Relaxed structures: Sr3Pt4Al4

In Sr3Pt4Al4, one Al atom in 12 was replaced by Zn or Ge. All runs used one cell of 33 atoms, in which the atoms and the lattice relaxed.

Zn substituting for Al in Sr3Pt4Al4 (I-42m), 1 in 12, relaxed in r2SCAN:
33
Lattice="-0.0115 7.8468 0.0116 7.8468 -0.0115 -0.0116 -3.9003 -3.935 -11.7867" pbc="T T T"
Sr 0.1 -0.1 -11.733
Al -2.889 -2.945 -10.791
Al 2.945 2.889 -10.792
Pt 2.488 -2.488 -10.328
Pt -2.436 2.436 -10.32
Pt -1.538 -1.47 -9.329
Pt 1.47 1.538 -9.329
Al -1 1 -8.863
Zn 1.02 -1.02 -8.849
Sr 3.877 -0.06 -7.893
Sr 3.97 3.866 -7.859
Sr 0.049 3.97 -7.882
Al -1.014 -0.991 -6.861
Al 0.991 1.014 -6.861
Pt -1.492 1.492 -6.403
Pt 1.453 -1.453 -6.278
Pt 2.45 2.444 -5.402
Pt 5.391 5.385 -5.402
Al 4.936 2.9 -4.928
Al 2.927 4.909 -4.931
Sr 3.878 -0.018 -3.95
Sr -0.053 0.053 -3.936
Sr 0.006 3.968 -3.938
Al 2.925 2.903 -2.912
Al 4.932 4.911 -2.912
Pt 5.409 2.426 -2.465
Pt 2.468 5.367 -2.425
Pt 1.48 1.457 -1.478
Pt 6.378 6.355 -1.478
Al 6.842 0.994 -1.005
Al 1.001 6.834 -1.026
Sr 0.067 3.917 -0.01
Sr 3.918 7.769 -0.01

Zn substituting for Al in Sr3Pt4Al4 (I-42m), 1 in 12, relaxed in PBEsol:
33
Lattice="-0.0087 7.8081 0.01 7.8081 -0.0087 -0.0101 -3.8845 -3.9147 -11.7167" pbc="T T T"
Sr 0.095 -0.095 -11.666
Al -2.874 -2.915 -10.714
Al 2.915 2.874 -10.714
Pt 2.473 -2.472 -10.264
Pt -2.433 2.433 -10.267
Pt -1.52 -1.455 -9.268
Pt 1.455 1.52 -9.268
Zn 1.016 -1.016 -8.799
Al -1.005 1.005 -8.827
Sr 3.859 -0.059 -7.848
Sr 0.05 3.949 -7.838
Sr 3.95 3.85 -7.812
Al -1.019 -1 -6.81
Al 1 1.019 -6.81
Pt -1.473 1.474 -6.376
Pt 1.439 -1.438 -6.25
Pt 2.449 2.438 -5.365
Pt 5.361 5.351 -5.365
Al 4.925 2.874 -4.913
Al 2.902 4.897 -4.911
Sr -0.049 0.049 -3.911
Sr 3.864 -0.018 -3.926
Sr 0.009 3.944 -3.916
Al 2.9 2.876 -2.885
Al 4.923 4.899 -2.885
Pt 5.375 2.425 -2.457
Pt 2.465 5.334 -2.418
Pt 1.462 1.446 -1.462
Pt 6.354 6.338 -1.462
Al 6.794 1.005 -1.005
Al 1.009 6.79 -1.031
Sr 0.061 3.902 -0.009
Sr 3.898 7.738 -0.009

Zn substituting for Al in Sr3Pt4Al4 (I-42m), 1 in 12, relaxed in HSE06:
33
Lattice="-0.0178 7.8531 0.0175 7.8531 -0.0178 -0.0175 -3.8915 -3.9438 -11.8153" pbc="T T T"
Sr 0.084 -0.084 -11.766
Al -2.878 -2.966 -10.829
Al 2.966 2.878 -10.829
Pt 2.508 -2.508 -10.37
Pt -2.423 2.423 -10.336
Pt -1.553 -1.475 -9.351
Pt 1.475 1.553 -9.351
Zn 1.028 -1.028 -8.88
Al -0.99 0.99 -8.867
Sr 3.888 -0.045 -7.902
Sr 3.958 3.878 -7.882
Sr 0.027 3.965 -7.885
Al -1.004 -0.989 -6.883
Al 0.989 1.004 -6.883
Pt -1.494 1.494 -6.398
Pt 1.466 -1.466 -6.291
Pt 2.45 2.431 -5.417
Pt 5.404 5.385 -5.417
Al 4.933 2.902 -4.937
Al 2.936 4.9 -4.939
Sr 3.901 -0.024 -3.957
Sr -0.032 0.032 -3.947
Sr 0.006 3.952 -3.94
Al 2.935 2.906 -2.927
Al 4.929 4.9 -2.927
Pt 5.417 2.418 -2.464
Pt 2.46 5.375 -2.438
Pt 1.492 1.46 -1.487
Pt 6.375 6.344 -1.488
Al 6.862 0.973 -1.019
Al 0.999 6.837 -1.016
Sr 0.048 3.912 -0.002
Sr 3.923 7.788 -0.002

Ge substituting for Al in Sr3Pt4Al4 (I-42m), 1 in 12, relaxed in r2SCAN:
33
Lattice="0.0122 7.8471 -0.0146 7.8471 0.0122 0.0146 -3.9515 -3.9078 -11.7876" pbc="T T T"
Sr 0.028 -0.028 -11.778
Al -2.975 -2.885 -10.768
Al 2.885 2.975 -10.768
Pt 2.396 -2.396 -10.305
Pt -2.473 2.473 -10.312
Pt -1.495 -1.476 -9.359
Pt 1.476 1.495 -9.359
Al -1.022 1.022 -8.881
Ge 0.988 -0.988 -8.846
Sr 3.898 -0.005 -7.874
Sr 0.018 3.949 -7.888
Sr 3.928 3.931 -7.847
Al -1.021 -0.995 -6.856
Al 0.995 1.021 -6.856
Pt 1.476 -1.476 -6.355
Pt -1.479 1.479 -6.412
Pt 2.442 2.467 -5.417
Pt 5.392 5.417 -5.417
Al 4.929 2.93 -4.932
Al 2.911 4.948 -4.908
Sr -0.027 0.027 -3.923
Sr 3.889 0.01 -3.93
Sr 0.003 3.958 -3.945
Al 2.92 2.928 -2.926
Al 4.931 4.939 -2.926
Pt 5.406 2.453 -2.457
Pt 2.461 5.398 -2.399
Pt 1.479 1.479 -1.475
Pt 6.38 6.38 -1.475
Al 6.834 1.025 -0.976
Al 0.993 6.866 -1.006
Sr 0.052 3.942 -0.022
Sr 3.917 7.807 -0.022

Ge substituting for Al in Sr3Pt4Al4 (I-42m), 1 in 12, relaxed in PBEsol:
33
Lattice="0.0084 7.8078 -0.01 7.8078 0.0084 0.01 -3.923 -3.8931 -11.723" pbc="T T T"
Sr 0.031 -0.031 -11.714
Al -2.942 -2.865 -10.699
Al 2.865 2.942 -10.699
Pt 2.397 -2.397 -10.262
Pt -2.464 2.464 -10.258
Pt -1.47 -1.464 -9.298
Pt 1.464 1.47 -9.298
Ge 1.002 -1.002 -8.811
Al -1.022 1.022 -8.842
Sr 3.885 -0.005 -7.831
Sr 0.014 3.922 -7.84
Sr 3.903 3.913 -7.806
Al -1.021 -1.005 -6.808
Al 1.005 1.021 -6.808
Pt -1.462 1.462 -6.379
Pt 1.465 -1.465 -6.335
Pt 2.438 2.459 -5.378
Pt 5.357 5.378 -5.378
Al 4.916 2.9 -4.921
Al 2.885 4.931 -4.89
Sr -0.02 0.02 -3.902
Sr 3.877 0.005 -3.909
Sr 0.003 3.93 -3.919
Al 2.897 2.898 -2.9
Al 4.918 4.92 -2.9
Pt 5.373 2.443 -2.453
Pt 2.456 5.36 -2.392
Pt 1.466 1.464 -1.46
Pt 6.352 6.35 -1.46
Al 6.793 1.023 -0.988
Al 0.999 6.817 -1.007
Sr 0.043 3.921 -0.016
Sr 3.895 7.773 -0.016

Ge substituting for Al in Sr3Pt4Al4 (I-42m), 1 in 12, relaxed in HSE06:
33
Lattice="0.0167 7.8503 -0.0185 7.8503 0.0167 0.0185 -3.9613 -3.9057 -11.8056" pbc="T T T"
Sr 0.006 -0.006 -11.8
Al -2.995 -2.883 -10.786
Al 2.883 2.995 -10.786
Pt 2.379 -2.379 -10.308
Pt -2.473 2.473 -10.325
Pt -1.497 -1.482 -9.381
Pt 1.482 1.497 -9.381
Ge 0.97 -0.969 -8.851
Al -1.021 1.021 -8.889
Sr 3.899 -0.001 -7.884
Sr 3.931 3.936 -7.858
Sr 0.018 3.952 -7.902
Al -1.016 -0.991 -6.871
Al 0.991 1.016 -6.871
Pt 1.484 -1.484 -6.374
Pt -1.48 1.48 -6.418
Pt 2.443 2.464 -5.433
Pt 5.403 5.424 -5.433
Al 4.927 2.94 -4.932
Al 2.918 4.949 -4.912
Sr 0.003 3.949 -3.952
Sr -0.014 0.014 -3.923
Sr 3.902 0.013 -3.933
Al 2.926 2.938 -2.937
Al 4.929 4.941 -2.937
Pt 5.411 2.456 -2.452
Pt 2.454 5.412 -2.405
Pt 1.48 1.49 -1.479
Pt 6.377 6.387 -1.479
Al 6.84 1.027 -0.968
Al 0.989 6.877 -1
Sr 0.04 3.948 -0.025
Sr 3.919 7.827 -0.025
